Relaxed structures: LiNbO3

In LiNbO3, one Nb atom in 8 was replaced by Ca, Cr or Pt. All runs used one cell of 40 atoms, in which the atoms and the lattice relaxed.

LiNbO3 (R3c), relaxed in GAM (VASP):
{"group": "R3c", "cell": {"a": 5.221, "c": 14.21}, "sites": [["Li", "6a", 0, 0, 0.0011], ["Nb", "6a", 0, 0, 0.2779], ["O", "18b", 0.0043, 0.3802, 0.0534]]}

Ca substituting for Nb in LiNbO3 (R3c), 1 in 8, spin-polarized, relaxed in r2SCAN (VASP):
{"group": "R3", "cell": {"a": 10.334, "c": 14.141}, "sites": [["Ca", "3a", 0, 0, 0.2081], ["Li", "3a", 0, 0, 0.0006], ["Li", "3a", 0, 0, 0.4983], ["Li", "9b", 0.0092, 0.4986, 0.4982], ["Li", "9b", 0.1629, 0.3455, 0.3339], ["Nb", "3a", 0, 0, 0.7165], ["Nb", "9b", 0.0041, 0.5008, 0.7223], ["Nb", "9b", 0.1645, 0.8309, 0.5517], ["O", "9b", 0.0004, 0.1651, 0.1029], ["O", "9b", 0.0048, 0.8148, 0.949], ["O", "9b", 0.0058, 0.3155, 0.9409], ["O", "9b", 0.0102, 0.1879, 0.4416], ["O", "9b", 0.0198, 0.6775, 0.128], ["O", "9b", 0.0219, 0.8611, 0.6156], ["O", "9b", 0.1486, 0.6754, 0.957], ["O", "9b", 0.175, 0.0332, 0.7795]]}

Ca substituting for Nb in LiNbO3 (R3c), 1 in 8, spin-polarized, relaxed in PBEsol (VASP):
{"group": "R3", "cell": {"a": 10.318, "c": 14.115}, "sites": [["Ca", "3a", 0, 0, 0.2109], ["Li", "3a", 0, 0, 0.0101], ["Li", "3a", 0, 0, 0.5037], ["Li", "9b", 0, 0.4989, 0.4985], ["Li", "9b", 0.1651, 0.8264, 0.3352], ["Nb", "3a", 0, 0, 0.7207], ["Nb", "9b", 0.008, 0.5032, 0.2166], ["Nb", "9b", 0.1663, 0.335, 0.0542], ["O", "9b", 0.0058, 0.1632, 0.1006], ["O", "9b", 0.007, 0.8075, 0.9479], ["O", "9b", 0.012, 0.1869, 0.4451], ["O", "9b", 0.0174, 0.3503, 0.6119], ["O", "9b", 0.019, 0.8606, 0.6172], ["O", "9b", 0.0223, 0.6693, 0.1217], ["O", "9b", 0.1517, 0.6958, 0.9477], ["O", "9b", 0.1735, 0.03, 0.7835]]}

Ca substituting for Nb in LiNbO3 (R3c), 1 in 8, spin-polarized, relaxed in GAM (VASP):
{"group": "R3", "cell": {"a": 10.51, "c": 14.542}, "sites": [["Ca", "3a", 0, 0, 0.2056], ["Li", "3a", 0, 0, 0.0001], ["Li", "3a", 0, 0, 0.4966], ["Li", "9b", 0.0074, 0.4935, 0.4958], ["Li", "9b", 0.1618, 0.3424, 0.3312], ["Nb", "3a", 0, 0, 0.7215], ["Nb", "9b", 0.0007, 0.5037, 0.2231], ["Nb", "9b", 0.1642, 0.8304, 0.0595], ["O", "9b", 0.0003, 0.3118, 0.9385], ["O", "9b", 0.0007, 0.8107, 0.9499], ["O", "9b", 0.0058, 0.1862, 0.4415], ["O", "9b", 0.0083, 0.17, 0.1019], ["O", "9b", 0.0203, 0.6788, 0.1281], ["O", "9b", 0.0248, 0.8613, 0.6151], ["O", "9b", 0.1555, 0.683, 0.9577], ["O", "9b", 0.1721, 0.0344, 0.7784]]}

Cr substituting for Nb in LiNbO3 (R3c), 1 in 8, spin-polarized, relaxed in r2SCAN (VASP):
{"group": "R3", "cell": {"a": 10.219, "c": 13.823}, "sites": [["Cr", "3a", 0, 0, 0.2236], ["Li", "3a", 0, 0, 0.0092], ["Li", "3a", 0, 0, 0.4963], ["Li", "9b", 0.0011, 0.4998, 0.0003], ["Li", "9b", 0.1676, 0.8296, 0.8351], ["Nb", "3a", 0, 0, 0.7177], ["Nb", "9b", 0.0014, 0.5013, 0.2161], ["Nb", "9b", 0.0061, 0.5002, 0.719], ["O", "9b", 0.0051, 0.3161, 0.9478], ["O", "9b", 0.0059, 0.6894, 0.4457], ["O", "9b", 0.0066, 0.1889, 0.4466], ["O", "9b", 0.0081, 0.8149, 0.9469], ["O", "9b", 0.0151, 0.8542, 0.6136], ["O", "9b", 0.0179, 0.1605, 0.1173], ["O", "9b", 0.1607, 0.1408, 0.2772], ["O", "9b", 0.1717, 0.0203, 0.7808]]}

Cr substituting for Nb in LiNbO3 (R3c), 1 in 8, spin-polarized, relaxed in PBEsol (VASP):
{"group": "R3", "cell": {"a": 10.217, "c": 13.739}, "sites": [["Cr", "3a", 0, 0, 0.2237], ["Li", "3a", 0, 0, 0.0076], ["Li", "3a", 0, 0, 0.4954], ["Li", "9b", 0.0033, 0.5008, 0.9986], ["Li", "9b", 0.1689, 0.8298, 0.8337], ["Nb", "3a", 0, 0, 0.7169], ["Nb", "9b", 0.0014, 0.5017, 0.2151], ["Nb", "9b", 0.0062, 0.5001, 0.718], ["O", "9b", 0.0046, 0.3145, 0.9487], ["O", "9b", 0.0064, 0.6908, 0.4457], ["O", "9b", 0.0065, 0.1899, 0.4471], ["O", "9b", 0.0084, 0.8141, 0.9472], ["O", "9b", 0.0158, 0.855, 0.6141], ["O", "9b", 0.0207, 0.1597, 0.1189], ["O", "9b", 0.1604, 0.1387, 0.2786], ["O", "9b", 0.1717, 0.0208, 0.7816]]}

Cr substituting for Nb in LiNbO3 (R3c), 1 in 8, spin-polarized, relaxed in GAM (VASP):
{"group": "R3", "cell": {"a": 10.412, "c": 14.184}, "sites": [["Cr", "3a", 0, 0, 0.2291], ["Li", "3a", 0, 0, 0.0078], ["Li", "3a", 0, 0, 0.4931], ["Li", "9b", 0.0007, 0.498, 0.001], ["Li", "9b", 0.1677, 0.8309, 0.8331], ["Nb", "3a", 0, 0, 0.7219], ["Nb", "9b", 0.0013, 0.5019, 0.2209], ["Nb", "9b", 0.0051, 0.4998, 0.7229], ["O", "9b", 0.0012, 0.6897, 0.446], ["O", "9b", 0.0019, 0.3111, 0.9462], ["O", "9b", 0.0046, 0.1911, 0.445], ["O", "9b", 0.0055, 0.8101, 0.9464], ["O", "9b", 0.0193, 0.1649, 0.1143], ["O", "9b", 0.02, 0.8559, 0.6129], ["O", "9b", 0.158, 0.1389, 0.276], ["O", "9b", 0.169, 0.0233, 0.7798]]}

Pt substituting for Nb in LiNbO3 (R3c), 1 in 8, spin-polarized, relaxed in r2SCAN (VASP):
{"group": "R3", "cell": {"a": 10.243, "c": 13.814}, "sites": [["Li", "3a", 0, 0, 0.4993], ["Li", "3a", 0, 0, 0.9998], ["Li", "9b", 0.0006, 0.4994, 0.9985], ["Li", "9b", 0.1671, 0.3346, 0.8332], ["Nb", "3a", 0, 0, 0.718], ["Nb", "9b", 0.1661, 0.8325, 0.5515], ["Nb", "9b", 0.1683, 0.8275, 0.0485], ["O", "9b", 0.0036, 0.3152, 0.9494], ["O", "9b", 0.0053, 0.6872, 0.4479], ["O", "9b", 0.0067, 0.8174, 0.9477], ["O", "9b", 0.0067, 0.1887, 0.4483], ["O", "9b", 0.0156, 0.8546, 0.6144], ["O", "9b", 0.0176, 0.1629, 0.1163], ["O", "9b", 0.1699, 0.15, 0.2836], ["O", "9b", 0.1721, 0.0217, 0.7815], ["Pt", "3a", 0, 0, 0.2056]]}

Pt substituting for Nb in LiNbO3 (R3c), 1 in 8, spin-polarized, relaxed in PBEsol (VASP):
{"group": "R3", "cell": {"a": 10.247, "c": 13.744}, "sites": [["Li", "3a", 0, 0, 0.4998], ["Li", "3a", 0, 0, 0.9985], ["Li", "9b", 0.0013, 0.4988, 0.9971], ["Li", "9b", 0.1668, 0.3352, 0.8319], ["Nb", "3a", 0, 0, 0.7173], ["Nb", "9b", 0.1656, 0.8321, 0.5504], ["Nb", "9b", 0.1681, 0.8275, 0.0475], ["O", "9b", 0.0034, 0.3134, 0.9503], ["O", "9b", 0.0057, 0.6881, 0.4484], ["O", "9b", 0.0067, 0.8164, 0.9484], ["O", "9b", 0.0069, 0.1903, 0.449], ["O", "9b", 0.0165, 0.8556, 0.615], ["O", "9b", 0.0199, 0.1634, 0.1174], ["O", "9b", 0.1699, 0.1482, 0.284], ["O", "9b", 0.1721, 0.0227, 0.7821], ["Pt", "3a", 0, 0, 0.2055]]}

Pt substituting for Nb in LiNbO3 (R3c), 1 in 8, spin-polarized, relaxed in GAM (VASP):
{"group": "R3", "cell": {"a": 10.416, "c": 14.1}, "sites": [["Li", "3a", 0, 0, 0.5004], ["Li", "3a", 0, 0, 0.9983], ["Li", "9b", 0.0032, 0.5004, 0.9937], ["Li", "9b", 0.1684, 0.3376, 0.8327], ["Nb", "3a", 0, 0, 0.7231], ["Nb", "9b", 0.1662, 0.8322, 0.5561], ["Nb", "9b", 0.169, 0.8277, 0.0531], ["O", "9b", 0.0003, 0.3113, 0.9488], ["O", "9b", 0.0022, 0.6895, 0.4468], ["O", "9b", 0.0033, 0.8134, 0.9473], ["O", "9b", 0.0033, 0.1887, 0.4476], ["O", "9b", 0.0195, 0.8553, 0.6136], ["O", "9b", 0.0215, 0.1655, 0.1161], ["O", "9b", 0.169, 0.0226, 0.7813], ["O", "9b", 0.1704, 0.1475, 0.2817], ["Pt", "3a", 0, 0, 0.2071]]}
